Relaxed structures: AuAlS2

Films of AuAlS2 with (010) faces were cut to different thicknesses. Each has the bulk's composition, and bare surfaces. Indices refer to the conventional cell of the ordered crystal (P2/c). The in-plane lattice was held at the bulk's, and all atoms relaxed.

AuAlS2 (P2/c), relaxed in PBEsol:
{"group": "P2/c", "cell": {"a": 6.917, "b": 3.531, "c": 6.083, "beta": 97.28}, "sites": [["Al", "2f", 0.5, 0.2313, 0.25], ["Au", "2a", 0, 0, 0], ["S", "4g", 0.3118, 0.2499, 0.5527]]}

AuAlS2 (P2/c), relaxed in r2SCAN+rVV10:
{"group": "P2/c", "cell": {"a": 6.949, "b": 3.533, "c": 6.099, "beta": 97.2}, "sites": [["Al", "2f", 0.5, 0.2319, 0.25], ["Au", "2a", 0, 0, 0], ["S", "4g", 0.3128, 0.2488, 0.5531]]}

The (010) surface of AuAlS2 (P2/c), 3.5 Å film, relaxed in r2SCAN:
8
Lattice="6.1336 -0.0011 0 -0.8828 6.9055 0 0 0 14.7648" pbc="T T F"
S 2.666 2.098 6.341
S -0.483 4.807 6.341
Au 0 0 7.382
Au 3.067 -0.001 7.382
Al 1.092 3.452 7.385
Al 4.159 3.452 7.38
S 5.733 2.097 8.424
S 2.584 4.807 8.424

The (010) surface of AuAlS2 (P2/c), 3.5 Å film, relaxed in PBEsol:
8
Lattice="6.0835 -0.0011 0 -0.8756 6.8618 0 0 0 14.7648" pbc="T T F"
S 2.643 2.065 6.33
S -0.476 4.796 6.33
Au 0 0 7.382
Au 3.042 -0.001 7.382
Al 1.083 3.431 7.386
Al 4.125 3.43 7.378
S 5.684 2.065 8.435
S 2.565 4.795 8.435

The (010) surface of AuAlS2 (P2/c), 3.5 Å film, relaxed in r2SCAN+rVV10:
8
Lattice="6.0991 0.002 0 -0.8744 6.8935 0 0 0 14.7648" pbc="T T F"
S 2.653 2.093 6.333
S -0.478 4.801 6.333
Au 0 0 7.382
Au 3.05 0.001 7.382
Al 1.088 3.447 7.384
Al 4.137 3.448 7.381
S 5.703 2.094 8.432
S 2.572 4.802 8.432

The (010) surface of AuAlS2 (P2/c), 3.5 Å film, relaxed in HSE06:
8
Lattice="6.1518 -0.0092 0 -0.8946 6.8981 0 0 0 14.7648" pbc="T T F"
S 2.667 2.095 6.346
S -0.485 4.799 6.346
Au 0 0 7.382
Au 3.076 -0.005 7.382
Al 1.091 3.447 7.387
Al 4.167 3.442 7.378
S 5.742 2.09 8.419
S 2.591 4.794 8.419

The (010) surface of AuAlS2 (P2/c), 7.1 Å film, relaxed in r2SCAN:
16
Lattice="6.1336 -0.0011 0 -0.8828 6.9055 0 0 0 18.2963" pbc="T T F"
S 2.671 2.114 5.935
S -0.487 4.791 5.935
Au 3.061 0.022 6.995
Al 1.092 3.452 6.98
Al 4.159 3.452 7
Au -0.877 6.883 6.995
S 5.743 2.078 8.016
S 2.575 4.826 8.016
S 2.676 2.078 10.28
S -0.492 4.827 10.28
Au 6.128 0.021 11.301
Al 1.092 3.452 11.296
Al 4.159 3.452 11.316
Au 2.19 6.883 11.301
S 5.738 2.113 12.361
S 2.58 4.79 12.361

The (010) surface of AuAlS2 (P2/c), 7.1 Å film, relaxed in PBEsol:
16
Lattice="6.0835 -0.0011 0 -0.8756 6.8618 0 0 0 18.2963" pbc="T T F"
S 2.655 2.091 6.033
S -0.488 4.771 6.033
Au 3.035 0.029 7.108
Al 1.083 3.431 7.091
Al 4.125 3.43 7.134
Au -0.868 6.832 7.108
S 5.702 2.041 8.143
S 2.547 4.82 8.143
S 2.661 2.041 10.154
S -0.494 4.82 10.154
Au 6.076 0.029 11.189
Al 1.083 3.431 11.162
Al 4.125 3.43 11.205
Au 2.173 6.831 11.189
S 5.696 2.09 12.264
S 2.553 4.77 12.264

The (010) surface of AuAlS2 (P2/c), 7.1 Å film, relaxed in r2SCAN+rVV10:
16
Lattice="6.0991 0.002 0 -0.8744 6.8935 0 0 0 18.2963" pbc="T T F"
S 2.659 2.111 6.008
S -0.484 4.783 6.008
Au 3.042 0.031 7.091
Al 1.088 3.447 7.057
Al 4.137 3.448 7.085
Au -0.867 6.864 7.091
S 5.714 2.072 8.103
S 2.56 4.825 8.103
S 2.665 2.071 10.193
S -0.49 4.824 10.193
Au 6.092 0.032 11.206
Al 1.088 3.447 11.211
Al 4.137 3.448 11.239
Au 2.183 6.865 11.206
S 5.708 2.112 12.288
S 2.566 4.784 12.288

The (010) surface of AuAlS2 (P2/c), 7.1 Å film, relaxed in HSE06:
16
Lattice="6.1518 -0.0092 0 -0.8946 6.8981 0 0 0 18.2963" pbc="T T F"
S 2.669 2.105 5.758
S -0.487 4.788 5.758
Au 3.073 0.006 6.795
Al 1.091 3.447 6.803
Al 4.167 3.442 6.806
Au -0.892 6.887 6.795
S 5.747 2.078 7.83
S 2.586 4.806 7.83
S 2.671 2.083 10.467
S -0.49 4.811 10.467
Au 6.149 0.002 11.501
Al 1.091 3.447 11.491
Al 4.167 3.442 11.494
Au 2.184 6.883 11.501
S 5.745 2.101 12.538
S 2.589 4.784 12.538

The (010) surface of AuAlS2 (P2/c), 10.6 Å film, relaxed in r2SCAN:
24
Lattice="6.1336 -0.0011 0 -0.8828 6.9055 0 0 0 21.8277" pbc="T T F"
S 2.672 2.115 5.532
S -0.488 4.79 5.532
Au 3.061 0.022 6.59
Al 1.092 3.452 6.576
Al 4.159 3.452 6.599
Au -0.877 6.883 6.59
S 5.744 2.076 7.612
S 2.574 4.827 7.612
S 2.681 2.094 9.876
S -0.497 4.811 9.876
Au 0 0 10.914
Au 3.067 -0.001 10.914
Al 1.092 3.452 10.89
Al 4.159 3.452 10.937
S 5.748 2.093 11.952
S 2.57 4.81 11.952
S 2.677 2.077 14.216
S -0.493 4.828 14.216
Au 6.127 0.021 15.238
Al 1.092 3.452 15.229
Au 2.19 6.883 15.238
Al 4.159 3.452 15.252
S 5.739 2.114 16.296
S 2.579 4.79 16.296

The (010) surface of AuAlS2 (P2/c), 10.6 Å film, relaxed in PBEsol:
24
Lattice="6.0835 -0.0011 0 -0.8756 6.8618 0 0 0 21.8277" pbc="T T F"
S 2.66 2.094 5.757
S -0.494 4.767 5.757
Au 3.033 0.031 6.829
Al 1.083 3.431 6.809
Au -0.867 6.83 6.829
Al 4.125 3.43 6.871
S 5.709 2.037 7.867
S 2.54 4.824 7.867
S 2.681 2.066 9.858
S -0.515 4.795 9.858
Au 0 0 10.914
Au 3.042 -0.001 10.914
Al 1.083 3.431 10.852
Al 4.125 3.43 10.976
S 5.722 2.065 11.969
S 2.527 4.795 11.969
S 2.668 2.037 13.961
S -0.501 4.824 13.961
Au 6.075 0.031 14.999
Al 1.083 3.431 14.956
Al 4.125 3.43 15.018
Au 2.175 6.829 14.999
S 5.702 2.094 16.071
S 2.548 4.766 16.071

The (010) surface of AuAlS2 (P2/c), 10.6 Å film, relaxed in r2SCAN+rVV10:
24
Lattice="6.0991 0.002 0 -0.8744 6.8935 0 0 0 21.8277" pbc="T T F"
S 2.661 2.113 5.705
S -0.486 4.781 5.705
Au 3.041 0.032 6.788
Al 1.088 3.447 6.751
Al 4.137 3.448 6.789
Au -0.866 6.863 6.788
S 5.718 2.069 7.801
S 2.556 4.827 7.801
S 2.674 2.087 9.871
S -0.499 4.807 9.871
Au 0 0 10.914
Au 3.05 0.001 10.914
Al 1.088 3.447 10.877
Al 4.137 3.448 10.95
S 5.723 2.088 11.956
S 2.551 4.808 11.956
S 2.668 2.068 14.027
S -0.493 4.826 14.027
Au 6.091 0.033 15.04
Al 1.088 3.447 15.039
Au 2.183 6.864 15.04
Al 4.137 3.448 15.076
S 5.711 2.114 16.122
S 2.563 4.782 16.122

The (010) surface of AuAlS2 (P2/c), 10.6 Å film, relaxed in HSE06:
24
Lattice="6.1518 -0.0092 0 -0.8946 6.8981 0 0 0 21.8277" pbc="T T F"
S 2.669 2.106 5.191
S -0.487 4.787 5.191
Au 3.074 0.006 6.226
Al 1.091 3.447 6.235
Al 4.167 3.442 6.239
Au -0.892 6.887 6.226
S 5.747 2.077 7.262
S 2.586 4.807 7.262
S 2.673 2.093 9.879
S -0.492 4.8 9.879
Au 0 0 10.914
Au 3.076 -0.005 10.914
Al 1.091 3.447 10.906
Al 4.167 3.442 10.922
S 5.749 2.089 11.948
S 2.584 4.796 11.948
S 2.671 2.082 14.566
S -0.49 4.812 14.566
Au 6.149 0.002 15.602
Al 1.091 3.447 15.588
Al 4.167 3.442 15.592
Au 2.184 6.883 15.602
S 5.745 2.101 16.637
S 2.589 4.783 16.637

The (010) surface of AuAlS2 (P2/c), 14.1 Å film, relaxed in r2SCAN:
32
Lattice="6.1336 -0.0011 0 -0.8828 6.9055 0 0 0 25.3591" pbc="T T F"
S 2.672 2.115 5.125
S -0.488 4.79 5.125
Au 3.061 0.022 6.183
Al 1.092 3.452 6.17
Al 4.159 3.452 6.192
Au -0.877 6.883 6.183
S 5.744 2.076 7.206
S 2.574 4.828 7.206
S 2.682 2.095 9.471
S -0.498 4.81 9.471
Au 0 0 10.508
Au 3.067 0 10.508
Al 1.092 3.452 10.485
Al 4.159 3.452 10.535
S 5.749 2.092 11.547
S 2.569 4.812 11.547
S 2.682 2.093 13.812
S -0.498 4.812 13.812
Al 1.092 3.452 14.824
Au 0 0 14.852
Au 3.067 -0.001 14.852
Al 4.159 3.452 14.874
S 5.748 2.094 15.888
S 2.569 4.81 15.888
S 2.677 2.077 18.153
S -0.493 4.828 18.153
Au 6.127 0.021 19.176
Al 1.092 3.452 19.167
Al 4.159 3.452 19.19
Au 2.19 6.883 19.176
S 5.739 2.114 20.234
S 2.579 4.79 20.234

The (010) surface of AuAlS2 (P2/c), 14.1 Å film, relaxed in PBEsol:
32
Lattice="6.0835 -0.0011 0 -0.8756 6.8618 0 0 0 25.3591" pbc="T T F"
S 2.662 2.095 5.493
S -0.496 4.766 5.493
Al 1.083 3.431 6.543
Au 3.033 0.032 6.565
Al 4.125 3.43 6.612
Au -0.867 6.83 6.565
S 5.712 2.036 7.603
S 2.538 4.824 7.603
S 2.69 2.071 9.588
S -0.523 4.791 9.588
Au 3.04 0.002 10.641
Al 1.083 3.431 10.571
Au -0.874 6.86 10.641
Al 4.125 3.43 10.726
S 5.733 2.061 11.7
S 2.517 4.799 11.7
S 2.691 2.062 13.659
S -0.525 4.799 13.659
Al 1.083 3.431 14.633
Au 6.082 0.001 14.718
Au 2.168 6.859 14.718
Al 4.125 3.43 14.788
S 5.731 2.07 15.771
S 2.518 4.79 15.771
S 2.67 2.037 17.756
S -0.504 4.825 17.756
Al 1.083 3.431 18.747
Au 6.074 0.031 18.795
Al 4.125 3.43 18.816
Au 2.175 6.829 18.795
S 5.704 2.095 19.866
S 2.546 4.765 19.866

The (010) surface of AuAlS2 (P2/c), 14.1 Å film, relaxed in r2SCAN+rVV10:
32
Lattice="6.0991 0.002 0 -0.8744 6.8935 0 0 0 25.3591" pbc="T T F"
S 2.662 2.113 5.406
S -0.487 4.781 5.406
Au 3.041 0.032 6.489
Al 1.088 3.447 6.452
Al 4.137 3.448 6.491
Au -0.866 6.862 6.489
S 5.719 2.069 7.501
S 2.556 4.828 7.501
S 2.676 2.089 9.57
S -0.501 4.805 9.57
Au 3.049 0.002 10.612
Al 1.088 3.447 10.573
Au -0.874 6.892 10.612
Al 4.137 3.448 10.655
S 5.727 2.086 11.654
S 2.547 4.811 11.654
S 2.677 2.085 13.705
S -0.502 4.81 13.705
Au -0.001 0.001 14.747
Al 1.088 3.447 14.704
Au 2.176 6.893 14.747
Al 4.137 3.448 14.787
S 5.726 2.09 15.789
S 2.548 4.806 15.789
S 2.669 2.068 17.858
S -0.494 4.827 17.858
Au 6.091 0.033 18.87
Al 1.088 3.447 18.868
Al 4.137 3.448 18.908
Au 2.184 6.863 18.87
S 5.711 2.114 19.953
S 2.563 4.782 19.953
